Relaxed structures: W6Re

The amount of V in W6Re was varied, by putting it in place of one W atom (next to 2 Re and 6 W) in cells of 28, 14 and 7 atoms. In each cell the atoms and the lattice relaxed.

W6Re (C2/m), relaxed in PBEsol:
{"group": "C2/m", "cell": {"a": 18.063, "b": 4.446, "c": 2.723, "beta": 95.77}, "sites": [["Re", "2a", 0, 0, 0], ["W", "4i", 0.0708, 0.5, 0.7096], ["W", "4i", 0.1422, 0, 0.4246], ["W", "4i", 0.2139, 0.5, 0.1402]]}

W6Re (C2/m), relaxed in r2SCAN+rVV10:
{"group": "C2/m", "cell": {"a": 18.103, "b": 4.456, "c": 2.727, "beta": 95.76}, "sites": [["Re", "2a", 0, 0, 0], ["W", "4i", 0.0708, 0.5, 0.7103], ["W", "4i", 0.1421, 0, 0.4249], ["W", "4i", 0.2139, 0.5, 0.1405]]}

V substituting for W (next to 2 Re and 6 W) in W6Re (C2/m), 4.17% V, relaxed in r2SCAN:
28
Lattice="0.5519 4.4559 -5.4425 0.5502 -4.451 -5.4387 -8.7659 -2.2272 -2.7142" pbc="T T T"
W -4.114 0.005 -10.497
W -5.487 -2.223 -9.718
W -1.615 0.018 -9.32
W -6.864 -4.45 -8.934
W -6.864 0.002 -8.94
W -2.995 -2.223 -8.544
Re 0.821 0.01 -8.167
W -4.385 -4.45 -7.773
W -4.384 0.003 -7.776
W -0.533 -2.225 -7.358
W -0.529 2.23 -7.391
W -5.76 -2.225 -6.999
W -5.764 2.229 -7.002
W -1.897 -4.446 -6.59
W -1.896 -0.003 -6.593
W -7.153 -4.451 -6.226
W -7.131 0.001 -6.22
W -3.262 -2.226 -5.816
W -3.276 2.229 -5.823
Re 0.536 -4.429 -5.428
Re 0.539 -0.018 -5.429
W -4.657 0.001 -5.055
V -0.803 -2.226 -4.657
W -0.807 2.229 -4.656
W -6.041 -2.227 -4.279
W -2.166 -0.013 -3.88
W -3.545 -2.227 -3.107
Re 0.27 -0.006 -2.727

V substituting for W (next to 2 Re and 6 W) in W6Re (C2/m), 4.17% V, relaxed in PBEsol:
28
Lattice="0.547 4.4372 -5.4221 0.5472 -4.4299 -5.4161 -8.7263 -2.2148 -2.7053" pbc="T T T"
W -4.099 0.008 -10.458
W -5.464 -2.209 -9.681
W -1.61 0.022 -9.285
W -6.833 -4.426 -8.9
W -6.836 0.005 -8.906
W -2.981 -2.211 -8.51
Re 0.815 0.011 -8.133
W -4.366 -4.428 -7.743
W -4.367 0.006 -7.747
W -0.531 2.223 -7.364
W -0.532 -2.213 -7.326
W -5.733 -2.212 -6.973
W -5.74 2.222 -6.977
W -1.891 -4.424 -6.564
W -1.89 -0.001 -6.568
W -7.123 -4.429 -6.204
W -7.1 0.004 -6.197
W -3.246 -2.214 -5.793
W -3.261 2.221 -5.803
Re 0.532 -4.406 -5.405
Re 0.534 -0.019 -5.407
W -4.636 0.003 -5.037
V -0.802 -2.214 -4.637
W -0.805 2.22 -4.637
W -6.013 -2.214 -4.263
W -2.157 -0.014 -3.866
W -3.53 -2.216 -3.096
Re 0.269 -0.005 -2.715

V substituting for W (next to 2 Re and 6 W) in W6Re (C2/m), 4.17% V, relaxed in r2SCAN+rVV10:
28
Lattice="0.55 4.4452 -5.43 0.5484 -4.4397 -5.4256 -8.7442 -2.2215 -2.7084" pbc="T T T"
W -4.104 0.005 -10.473
W -5.474 -2.217 -9.696
W -1.612 0.019 -9.299
W -6.847 -4.438 -8.913
W -6.848 0.002 -8.919
W -2.988 -2.217 -8.524
Re 0.818 0.01 -8.146
W -4.375 -4.439 -7.755
W -4.374 0.003 -7.758
W -0.529 2.226 -7.375
W -0.532 -2.219 -7.34
W -5.746 -2.22 -6.983
W -5.75 2.224 -6.986
W -1.894 -4.434 -6.575
W -1.892 -0.003 -6.578
W -7.136 -4.44 -6.212
W -7.114 0.002 -6.206
W -3.254 -2.22 -5.802
W -3.268 2.224 -5.81
Re 0.534 -4.418 -5.416
Re 0.537 -0.017 -5.417
W -4.645 0.001 -5.043
V -0.801 -2.22 -4.646
W -0.806 2.224 -4.645
W -6.026 -2.221 -4.269
W -2.16 -0.013 -3.871
W -3.537 -2.221 -3.1
Re 0.27 -0.005 -2.719

V substituting for W (next to 2 Re and 6 W) in W6Re (C2/m), 8.33% V, relaxed in r2SCAN:
14
Lattice="0.2783 4.4432 -2.7146 0.2732 -4.4428 -2.7146 -9.0327 -2.2267 0.007" pbc="T T T"
W -6.031 -2.224 -4.268
W -2.157 0.005 -3.869
W -7.413 -4.447 -3.485
W -7.427 -0.004 -3.491
W -3.527 -2.223 -3.092
W -3.534 2.219 -3.101
Re 0.256 -4.429 -2.71
Re 0.258 -0.013 -2.711
W -4.932 -4.446 -2.328
W -4.933 -0.003 -2.33
V -1.075 -2.222 -1.932
W -1.079 2.221 -1.936
W -6.311 -2.226 -1.555
W -2.433 -0.008 -1.154

V substituting for W (next to 2 Re and 6 W) in W6Re (C2/m), 8.33% V, relaxed in PBEsol:
14
Lattice="0.2773 4.4238 -2.7 0.2707 -4.4249 -2.7025 -8.9903 -2.2189 0.0047" pbc="T T T"
W -6.003 -2.218 -4.248
W -2.147 0.006 -3.852
W -7.379 -4.43 -3.471
W -7.394 -0.006 -3.475
W -3.509 -2.215 -3.079
W -3.517 2.208 -3.086
Re 0.253 -4.408 -2.696
Re 0.256 -0.017 -2.695
W -4.909 -4.429 -2.32
W -4.909 -0.004 -2.322
V -1.073 -2.214 -1.921
W -1.074 2.21 -1.924
W -6.281 -2.218 -1.549
W -2.422 -0.011 -1.15

V substituting for W (next to 2 Re and 6 W) in W6Re (C2/m), 8.33% V, relaxed in r2SCAN+rVV10:
14
Lattice="0.2774 4.4326 -2.7077 0.2725 -4.4326 -2.7083 -9.0103 -2.2213 0.0063" pbc="T T T"
W -6.017 -2.219 -4.258
W -2.152 0.006 -3.86
W -7.394 -4.437 -3.478
W -7.409 -0.004 -3.483
W -3.518 -2.218 -3.085
W -3.526 2.214 -3.093
Re 0.255 -4.418 -2.703
Re 0.257 -0.014 -2.704
W -4.919 -4.436 -2.323
W -4.92 -0.003 -2.325
V -1.073 -2.217 -1.927
W -1.076 2.215 -1.931
W -6.296 -2.22 -1.552
W -2.427 -0.009 -1.152

V substituting for W (next to 2 Re and 6 W) in W6Re (C2/m), 16.7% V, relaxed in r2SCAN:
7
Lattice="-0.2737 0.0012 2.706 0.0003 4.4248 0.002 -8.9884 2.2118 0.0055" pbc="T T T"
Re -0.032 4.425 0.01
W -5.181 4.425 0.383
V -1.343 2.213 0.779
W -6.553 2.212 1.157
W -2.679 4.425 1.556
W -7.954 4.425 1.933
W -4.044 2.213 2.325

V substituting for W (next to 2 Re and 6 W) in W6Re (C2/m), 16.7% V, relaxed in PBEsol:
7
Lattice="-0.2723 0.0006 2.6934 -0.0007 4.4048 0.001 -8.9414 2.2038 0.0049" pbc="T T T"
Re -0.034 4.404 0.013
W -5.153 4.406 0.378
V -1.338 2.203 0.777
W -6.518 2.204 1.151
W -2.665 4.406 1.545
W -7.914 4.406 1.922
W -4.021 2.203 2.312

V substituting for W (next to 2 Re and 6 W) in W6Re (C2/m), 16.7% V, relaxed in r2SCAN+rVV10:
7
Lattice="-0.2732 0.0012 2.699 0.0003 4.414 0.0021 -8.968 2.2063 0.0057" pbc="T T T"
Re -0.032 4.414 0.011
W -5.169 4.414 0.382
V -1.34 2.207 0.778
W -6.538 2.207 1.154
W -2.673 4.415 1.551
W -7.936 4.414 1.928
W -4.035 2.208 2.319
